Relaxed structures: CaAg5F8

In CaAg5F8, one F atom in 16 (2-fold site) was replaced by C, O or Cl. All runs used one cell of 28 atoms, in which the atoms and the lattice relaxed.

CaAg5F8 (I-4), relaxed in r2SCAN:
{"group": "I-4", "cell": {"a": 7.103, "c": 7.893}, "sites": [["Ag", "2a", 0, 0, 0], ["Ag", "8g", 0.0085, 0.2607, 0.3603], ["Ca", "2d", 0, 0.5, 0.75], ["F", "8g", 0.0049, 0.3074, 0.0185], ["F", "8g", 0.0065, 0.1945, 0.6768]]}

C substituting for F (2-fold site) in CaAg5F8 (I-4), 1 in 16, relaxed in PBEsol:
28
Lattice="0.0007 -6.567 0.6288 -7.0561 0.0005 0 0.0004 0.7444 -8.4574" pbc="T T T"
F 0.001 -1.403 -7.881
F -4.82 -5.486 -7.733
F -2.234 -5.487 -7.733
Ag 0.001 -5.775 -7.555
F -3.528 -1.268 -7.382
Ag -5.371 -3.035 -7.201
Ag -1.684 -3.034 -7.202
F -3.527 -3.517 -5.946
Ca -3.527 -5.772 -5.803
F -5.539 0.25 -5.572
F -1.517 0.25 -5.572
Ag 0 -1.581 -5.523
Ag 0.001 -4.37 -5.224
F -5.705 -2.679 -3.878
F -1.35 -2.678 -3.877
F -3.527 -4.841 -3.612
Ag -3.528 -2.624 -3.637
Ag -5.297 0.071 -3.285
Ag -1.759 0.07 -3.285
F 0.001 -5.158 -2.921
C -3.528 -0.764 -2.824
F -7.055 -0.842 -2.096
Ca 0 -3.086 -1.891
F -4.888 -3.252 -1.21
F -2.167 -3.251 -1.21
Ag -3.526 -5.143 -1.062
Ag -3.529 -1.413 -0.967
F 0 -4.574 -0.203

C substituting for F (2-fold site) in CaAg5F8 (I-4), 1 in 16, relaxed in r2SCAN:
28
Lattice="0 -6.7279 0.5937 -7.0876 -0.0004 -0.0007 -0.0003 0.73 -8.3264" pbc="T T T"
F 0 -1.506 -7.805
F -4.831 -5.657 -7.675
F -2.257 -5.657 -7.676
Ag 0 -6.001 -7.466
F -3.543 -1.31 -7.208
Ag -5.37 -3.104 -7.12
Ag -1.717 -3.106 -7.12
F -3.544 -3.683 -5.867
Ca -3.544 -5.939 -5.731
F -5.576 0.267 -5.498
F -1.511 0.269 -5.499
Ag -0.001 -1.589 -5.429
Ag -7.086 -4.514 -5.14
F -5.725 -2.821 -3.89
F -1.362 -2.822 -3.89
Ag -3.544 -2.76 -3.632
F -3.543 -5.02 -3.504
Ag -5.306 0.066 -3.187
Ag -1.784 0.069 -3.188
F 0 -5.3 -2.83
C -3.544 -0.89 -2.849
F -0.002 -0.926 -2.122
Ca 0 -3.181 -1.875
F -2.174 -3.25 -1.235
F -4.915 -3.247 -1.236
Ag -3.547 -5.141 -0.976
Ag -3.542 -1.432 -0.949
F -7.086 -4.695 -0.163

O substituting for F (2-fold site) in CaAg5F8 (I-4), 1 in 16, relaxed in PBEsol:
28
Lattice="0.0343 -6.777 0.5318 -6.9947 0.0333 -0.0407 -0.0462 0.6004 -8.333" pbc="T T T"
F -6.996 -1.489 -7.896
F -4.821 -5.884 -7.802
Ag -6.973 -6.095 -7.654
F -2.126 -5.879 -7.732
F -3.523 -1.433 -7.293
Ag -5.343 -3.06 -7.082
Ag -1.675 -3.069 -7.066
F -3.504 -3.879 -6.051
Ca -3.506 -6.132 -5.856
F -5.625 0.234 -5.675
F -1.49 0.27 -5.57
Ag -0.058 -1.588 -5.285
Ag -0.041 -4.61 -5.221
F -5.7 -2.997 -4.023
F -1.393 -2.901 -3.884
F -3.654 -5.202 -3.642
Ag -3.534 -3.038 -3.625
O -3.663 -1.026 -3.118
Ag -1.774 0 -3.109
F -0.025 -5.325 -2.804
Ag -5.206 -6.482 -2.692
F -6.806 -0.93 -2.238
Ca -6.955 -3.18 -1.952
F -4.832 -3.483 -1.349
F -2.075 -3.371 -1.24
Ag -3.483 -1.498 -1.07
Ag -3.392 -5.179 -0.802
F -6.95 -4.623 -0.063

Cl substituting for F (2-fold site) in CaAg5F8 (I-4), 1 in 16, relaxed in PBEsol:
28
Lattice="0.1523 -7.27 0.2051 -6.9198 0.1566 0.2452 0.2825 0.2373 -8.1722" pbc="T T T"
F -1.664 -6.909 -7.849
Ag -6.437 -6.825 -7.7
Ag -1.316 -3.225 -7.149
F -6.399 -4.695 -6.931
Ag -4.948 -3.128 -6.646
F -3.27 -1.77 -6.632
F -2.922 -4.601 -6.477
Ca -3.109 -6.819 -6.019
F -5.418 -0.036 -5.669
F -1.268 0.04 -5.252
Ag -6.657 -1.685 -4.976
Ag 0.225 -5.533 -4.831
F -1.033 -3.398 -4.324
F -3.302 -5.777 -3.956
Ag -3.202 -3.614 -3.984
F -5.391 -3.784 -3.783
Cl -3.468 -1.324 -3.326
Ag -4.986 -6.711 -2.702
F -6.706 -1.107 -2.58
Ag -1.555 -7.017 -2.491
F 0.164 -5.695 -2.075
Ca -6.713 -3.242 -1.881
F -1.967 -3.856 -1.665
Ag -3.28 -5.401 -0.869
Ag -3.105 -1.786 -0.858
F -4.75 -3.508 -0.843
F -0.195 -2.206 -0.133
F -4.594 -6.917 0.067

Cl substituting for F (2-fold site) in CaAg5F8 (I-4), 1 in 16, relaxed in r2SCAN:
28
Lattice="0.0675 -7.3663 0.285 -7.021 0.0705 0.1503 0.1851 0.3357 -8.0181" pbc="T T T"
Ag -6.717 -6.948 -7.538
F -6.679 -4.758 -6.994
Ag -1.457 -3.282 -6.862
Ag -5.133 -3.157 -6.608
F -3.331 -1.783 -6.611
F -3.211 -4.669 -6.271
Ca -3.303 -6.913 -5.862
F -5.532 0.047 -5.548
F -1.322 0.098 -5.25
Ag -6.847 -1.695 -4.892
Ag 0.097 -5.494 -4.781
F -1.168 -3.464 -4.125
F -5.565 -3.757 -3.884
Ag -3.353 -3.704 -3.814
F -3.422 -5.859 -3.75
Cl -3.568 -1.345 -3.421
Ag -5.192 -6.886 -2.593
F -6.903 -1.173 -2.488
Ag -1.691 -7.065 -2.429
F 0.075 -5.696 -2.122
Ca -6.918 -3.348 -1.871
F -2.038 -3.864 -1.429
F -4.883 -3.639 -0.995
Ag -3.276 -1.815 -0.93
Ag -3.455 -5.488 -0.769
F -4.745 -7.168 0.095
F -0.144 -2.244 0.051
F -2.056 -7.2 0.26

Cl substituting for F (2-fold site) in CaAg5F8 (I-4), 1 in 16, relaxed in HSE06:
28
Lattice="0.0155 -7.4072 0.3954 -7.0483 0.0137 0.0094 0.0126 0.4502 -8.3525" pbc="T T T"
Ag -7.034 0.435 -8.246
F -7.005 -4.793 -7.359
Ag -1.667 -3.212 -7.127
Ag -5.349 -3.132 -7.096
F -3.481 -1.719 -6.98
F -3.517 -4.643 -6.483
Ca -3.501 -6.891 -6.11
F -5.584 0.094 -5.673
F -1.458 0.169 -5.632
Ag -0.033 -1.671 -5.143
Ag -6.99 -5.388 -4.979
F -1.384 -3.553 -4.16
F -5.626 -3.549 -4.133
Ag -3.505 -3.679 -3.975
F -3.536 -5.794 -3.862
Cl -3.505 -1.344 -3.563
Ag -5.254 -7.024 -2.666
F -0.004 -1.233 -2.705
Ag -1.764 -6.979 -2.646
F -7.009 -5.64 -2.39
Ca -7.033 -3.385 -2.048
F -2.052 -3.864 -1.306
F -4.976 -3.781 -1.247
Ag -3.463 -1.867 -1.019
Ag -3.545 -5.547 -0.686
F -0.033 -2.262 0.096
F -4.87 -7.296 0.22
F -2.144 -7.276 0.232
